Relaxed structures: InGa2As2Sb

Superlattices of InGa2As2Sb and InGa2P2Sb were built with (100) interfaces. Each has n planes of As and then n of P, and n was varied. Indices refer to the conventional cell of the ordered crystal (Imm2). Each stands free: its atoms and lattice relaxed, so the two kinds of layer share one in-plane lattice. The two pure crystals are given unstrained, in the same structure.

InGa2AsPSb (Pmm2), 1 + 1 superlattice, relaxed in PBEsol (VASP):
{"group": "Pmm2", "cell": {"a": 4.126, "b": 12.534, "c": 5.867}, "sites": [["As", "2h", 0.5, 0.3204, 0.2385], ["Ga", "2g", 0, 0.3169, 0.0036], ["Ga", "2h", 0.5, 0.1765, 0.5211], ["In", "1a", 0, 0, 0.9688], ["In", "1d", 0.5, 0.5, 0.4675], ["P", "2g", 0, 0.1743, 0.7392], ["Sb", "1b", 0, 0.5, 0.7789], ["Sb", "1c", 0.5, 0, 0.2799]]}

InGa2AsPSb (Pmn21), 2 + 2 superlattice, relaxed in PBEsol (VASP):
{"group": "Pmn2_1", "cell": {"a": 12.531, "b": 8.253, "c": 5.867}, "sites": [["As", "4b", 0.1766, 0.1266, 0.7377], ["Ga", "4b", 0.1787, 0.8676, 0.5166], ["Ga", "4b", 0.181, 0.3819, 0.5084], ["In", "2a", 0, 0.1257, 0.9781], ["In", "2a", 0, 0.6237, 0.9584], ["P", "4b", 0.1772, 0.6228, 0.7396], ["Sb", "2a", 0, 0.38, 0.2793], ["Sb", "2a", 0, 0.8696, 0.2797]]}

InGa2P2Sb (Imm2), relaxed in r2SCAN (VASP):
{"group": "Imm2", "cell": {"a": 4.079, "b": 12.408, "c": 5.817}, "sites": [["Ga", "4d", 0, 0.3183, 0.985], ["In", "2a", 0, 0, 0.0378], ["P", "4d", 0, 0.1781, 0.261], ["Sb", "2b", 0, 0.5, 0.2202]]}
